Relaxed structures: MgCd4Te5

Films of MgCd4Te5 with (11-20) faces were cut to different thicknesses. Each has the bulk's composition, and bare surfaces. Indices refer to the conventional cell of the ordered crystal (R3m). On the cubic axes of the simpler crystal in which Mg and Cd aren't told apart, (11-20) is of the type {110}. The in-plane lattice was held at the bulk's, and all atoms relaxed.

MgCd4Te5 (R3m), relaxed in HSE06:
{"group": "R3m", "cell": {"a": 4.629, "c": 56.619}, "sites": [["Cd", "3a", 0, 0, 0.1998], ["Cd", "3a", 0, 0, 0.3989], ["Cd", "3a", 0, 0, 0.6001], ["Cd", "3a", 0, 0, 0.7994], ["Mg", "3a", 0, 0, 0.9999], ["Te", "3a", 0, 0, 0.1496], ["Te", "3a", 0, 0, 0.3486], ["Te", "3a", 0, 0, 0.5499], ["Te", "3a", 0, 0, 0.7492], ["Te", "3a", 0, 0, 0.9504]]}

The (11-20) surface of MgCd4Te5 (R3m), 4.6 Å film, relaxed in HSE06:
20
Lattice="19.0607 0.0029 0 -1.1254 7.9384 0 0 0 15.2927" pbc="T T F"
Te 9.945 2.96 6.24
Te 13.316 6.122 6.24
Te 5.447 7.735 6.241
Te 17.833 1.352 6.303
Te 2.058 4.584 6.254
Cd 15.342 0.6 7.303
Cd 7.464 2.226 7.285
Mg -0.341 3.743 7.315
Cd 10.837 5.389 7.286
Cd 2.969 7.014 7.291
Cd 11.399 1.42 8.006
Cd 3.532 3.045 8.002
Cd 14.779 4.569 7.989
Cd 6.902 6.195 8.008
Mg -0.904 7.712 7.977
Te 2.621 0.615 9.039
Te 17.27 5.321 8.989
Te 13.879 2.153 9.053
Te 6.01 3.765 9.052
Te 9.382 6.929 9.052

The (11-20) surface of MgCd4Te5 (R3m), 4.6 Å film, relaxed in PBEsol:
20
Lattice="18.8729 0.0029 0 -1.1143 7.86 0 0 0 15.2927" pbc="T T F"
Te 9.845 2.934 6.239
Te 2.036 4.57 6.248
Te 13.186 6.051 6.241
Te 5.392 7.668 6.24
Te 17.646 1.32 6.266
Cd 15.193 0.583 7.312
Cd 7.394 2.209 7.301
Cd 10.733 5.333 7.305
Cd 2.942 6.968 7.314
Mg -0.331 3.676 7.351
Mg -0.888 7.606 7.942
Cd 11.29 1.403 7.987
Cd 3.499 3.038 7.979
Cd 14.636 4.513 7.981
Cd 6.836 6.139 7.992
Te 2.593 0.64 9.044
Te 17.089 5.25 9.027
Te 13.743 2.121 9.052
Te 5.949 3.738 9.053
Te 9.288 6.864 9.054

The (11-20) surface of MgCd4Te5 (R3m), 4.6 Å film, relaxed in r2SCAN:
20
Lattice="19.0541 0.0043 0 -1.1244 7.9315 0 0 0 15.2927" pbc="T T F"
Te 9.937 2.964 6.232
Te 2.063 4.578 6.25
Te 13.302 6.125 6.233
Te 5.448 7.733 6.231
Te 17.819 1.353 6.306
Cd 15.332 0.6 7.318
Cd 7.467 2.222 7.299
Mg -0.336 3.736 7.322
Cd 10.833 5.384 7.301
Cd 2.982 7 7.302
Cd 11.395 1.418 7.992
Cd 3.544 3.034 7.99
Cd 14.77 4.565 7.975
Cd 6.904 6.188 7.994
Mg -0.898 7.702 7.971
Te 2.625 0.612 9.043
Te 17.257 5.319 8.987
Te 13.864 2.16 9.06
Te 6.01 3.767 9.061
Te 9.374 6.93 9.061

The (11-20) surface of MgCd4Te5 (R3m), 6.9 Å film, relaxed in HSE06:
30
Lattice="19.0607 0.0029 0 -1.1254 7.9384 0 0 0 17.5855" pbc="T T F"
Te 10.1 2.792 6.297
Te 2.215 4.366 6.299
Te 13.49 5.965 6.3
Te 5.618 7.549 6.295
Te 17.994 1.225 6.366
Mg -0.382 3.804 6.941
Cd 10.857 5.379 6.95
Cd 2.992 6.949 6.94
Cd 15.361 0.613 6.963
Cd 7.467 2.208 6.951
Mg 18.929 0.181 8.793
Te 2.668 0.535 8.793
Cd 11.035 1.805 8.793
Te 13.895 2.148 8.793
Cd 3.147 3.374 8.793
Te 6.011 3.73 8.793
Cd 14.433 4.976 8.793
Te 17.303 5.324 8.793
Cd 6.547 6.558 8.793
Te 9.407 6.908 8.793
Cd 15.361 0.613 10.623
Cd 7.467 2.208 10.634
Mg -0.382 3.804 10.644
Cd 10.857 5.379 10.636
Cd 2.992 6.949 10.646
Te 17.994 1.225 11.22
Te 10.1 2.792 11.289
Te 2.215 4.366 11.286
Te 13.49 5.965 11.286
Te 5.618 7.549 11.291

The (11-20) surface of MgCd4Te5 (R3m), 6.9 Å film, relaxed in PBEsol:
30
Lattice="18.8729 0.0029 0 -1.1143 7.86 0 0 0 17.5855" pbc="T T F"
Te 17.81 1.193 6.349
Te 10.006 2.758 6.308
Te 2.224 4.319 6.303
Te 13.356 5.901 6.311
Te 5.576 7.471 6.306
Cd 15.21 0.598 7.02
Cd 7.406 2.176 7.012
Mg -0.371 3.761 6.964
Cd 10.756 5.314 7.009
Cd 2.983 6.873 6.998
Mg 18.715 0.195 8.793
Te 2.636 0.548 8.793
Cd 10.909 1.803 8.793
Te 13.738 2.145 8.793
Cd 3.103 3.359 8.793
Te 5.939 3.711 8.793
Cd 14.267 4.946 8.793
Te 17.105 5.277 8.793
Cd 6.469 6.509 8.793
Te 9.298 6.857 8.793
Cd 15.21 0.598 10.566
Cd 7.406 2.176 10.573
Mg -0.371 3.761 10.621
Cd 10.756 5.314 10.576
Cd 2.983 6.873 10.588
Te 17.81 1.193 11.236
Te 10.006 2.758 11.278
Te 2.224 4.319 11.283
Te 13.356 5.901 11.275
Te 5.576 7.471 11.28

The (11-20) surface of MgCd4Te5 (R3m), 6.9 Å film, relaxed in r2SCAN:
30
Lattice="19.0541 0.0043 0 -1.1244 7.9315 0 0 0 17.5855" pbc="T T F"
Te 10.096 2.79 6.29
Te 2.217 4.364 6.29
Te 13.486 5.96 6.294
Te 5.622 7.543 6.288
Te 17.987 1.22 6.365
Mg -0.383 3.799 6.939
Cd 15.36 0.606 6.99
Cd 7.472 2.199 6.978
Cd 10.862 5.366 6.977
Cd 3.005 6.935 6.964
Mg 18.923 0.177 8.793
Te 2.668 0.544 8.793
Cd 11.017 1.817 8.793
Te 13.878 2.156 8.793
Cd 3.135 3.388 8.793
Te 6.001 3.737 8.793
Cd 14.418 4.986 8.793
Te 17.294 5.317 8.793
Cd 6.536 6.566 8.793
Te 9.398 6.91 8.793
Cd 15.36 0.606 10.595
Cd 7.472 2.199 10.607
Mg -0.383 3.799 10.647
Cd 10.862 5.366 10.609
Cd 3.005 6.935 10.621
Te 17.987 1.22 11.221
Te 10.096 2.79 11.295
Te 2.217 4.364 11.295
Te 13.486 5.96 11.292
Te 5.622 7.543 11.298

The (11-20) surface of MgCd4Te5 (R3m), 9.2 Å film, relaxed in HSE06:
40
Lattice="19.0607 0.0029 0 -1.1254 7.9384 0 0 0 19.8782" pbc="T T F"
Te 10.092 2.807 6.225
Te 2.21 4.384 6.237
Te 13.476 5.979 6.236
Te 5.591 7.566 6.224
Te 17.987 1.227 6.315
Cd 15.404 0.565 7.077
Cd 7.52 2.156 7.058
Mg -0.31 3.735 7.101
Cd 10.9 5.333 7.062
Cd 3.023 6.91 7.06
Mg 18.982 0.106 8.635
Cd 11.127 1.708 8.589
Cd 3.265 3.28 8.586
Cd 14.515 4.886 8.601
Cd 6.631 6.465 8.584
Te 2.698 0.492 8.888
Te 13.945 2.1 8.884
Te 6.078 3.677 8.886
Te 17.343 5.28 8.893
Te 9.449 6.858 8.883
Te 17.906 1.311 10.985
Te 10.012 2.888 10.996
Te 2.135 4.461 10.991
Te 13.382 6.069 10.994
Te 5.515 7.646 10.992
Mg 18.419 4.076 11.243
Cd 15.078 0.917 11.277
Cd 7.194 2.496 11.294
Cd 10.564 5.677 11.29
Cd 2.703 7.249 11.292
Cd 11.463 1.364 12.816
Cd 3.586 2.941 12.819
Cd 14.841 4.534 12.801
Cd 6.957 6.125 12.82
Mg -0.872 7.704 12.778
Te 2.773 0.415 13.642
Te 14.039 2.01 13.643
Te 17.425 5.196 13.563
Te 6.154 3.597 13.654
Te 9.53 6.776 13.653

The (11-20) surface of MgCd4Te5 (R3m), 9.2 Å film, relaxed in PBEsol:
40
Lattice="18.8729 0.0029 0 -1.1143 7.86 0 0 0 19.8782" pbc="T T F"
Te 9.995 2.779 6.247
Te 5.547 7.491 6.246
Te 17.796 1.207 6.291
Te 2.213 4.341 6.254
Te 13.341 5.919 6.261
Cd 15.258 0.551 7.138
Cd 7.462 2.121 7.128
Cd 10.803 5.267 7.134
Cd 3.018 6.83 7.131
Mg -0.288 3.677 7.17
Mg 18.779 0.108 8.613
Cd 11.006 1.699 8.599
Cd 3.235 3.256 8.596
Cd 14.353 4.848 8.618
Cd 6.562 6.408 8.595
Te 2.672 0.498 8.911
Te 13.792 2.089 8.901
Te 6.016 3.65 8.911
Te 17.149 5.229 8.928
Te 9.348 6.799 8.907
Te 17.706 1.299 10.95
Te 9.905 2.869 10.971
Te 2.115 4.427 10.967
Te 13.235 6.019 10.977
Te 5.459 7.58 10.967
Cd 14.91 0.918 11.26
Cd 7.119 2.478 11.283
Mg 18.222 4.038 11.265
Cd 10.449 5.629 11.28
Cd 2.678 7.186 11.282
Cd 11.361 1.337 12.745
Cd 3.575 2.901 12.747
Cd 14.7 4.481 12.74
Cd 6.905 6.051 12.75
Mg -0.845 7.607 12.708
Te 2.77 0.411 13.625
Te 13.898 1.989 13.617
Te 6.104 3.561 13.632
Te 17.239 5.137 13.587
Te 9.438 6.709 13.631

The (11-20) surface of MgCd4Te5 (R3m), 9.2 Å film, relaxed in r2SCAN:
40
Lattice="19.0541 0.0043 0 -1.1244 7.9315 0 0 0 19.8782" pbc="T T F"
Te 10.089 2.806 6.219
Te 2.215 4.382 6.227
Te 13.469 5.976 6.229
Te 5.593 7.562 6.216
Te 17.977 1.221 6.315
Cd 15.403 0.555 7.106
Cd 7.531 2.143 7.089
Mg -0.306 3.728 7.096
Cd 10.908 5.316 7.095
Cd 3.039 6.893 7.089
Mg 18.972 0.105 8.639
Cd 11.115 1.715 8.587
Cd 3.261 3.286 8.583
Cd 14.504 4.892 8.599
Cd 6.623 6.468 8.581
Te 2.696 0.497 8.892
Te 13.932 2.106 8.89
Te 6.073 3.68 8.892
Te 17.335 5.273 8.888
Te 9.44 6.858 8.888
Te 17.897 1.307 10.99
Te 10.002 2.893 10.99
Te 2.134 4.463 10.987
Te 13.37 6.072 10.988
Te 5.51 7.646 10.986
Mg 18.41 4.071 11.24
Cd 15.067 0.926 11.279
Cd 7.185 2.502 11.297
Cd 10.553 5.681 11.291
Cd 2.699 7.252 11.295
Cd 11.47 1.351 12.784
Cd 3.601 2.928 12.79
Cd 14.841 4.521 12.772
Cd 6.969 6.109 12.789
Mg -0.868 7.694 12.782
Te 14.031 2.01 13.649
Te 17.415 5.187 13.563
Te 2.777 0.417 13.651
Te 6.155 3.596 13.662
Te 9.527 6.772 13.66
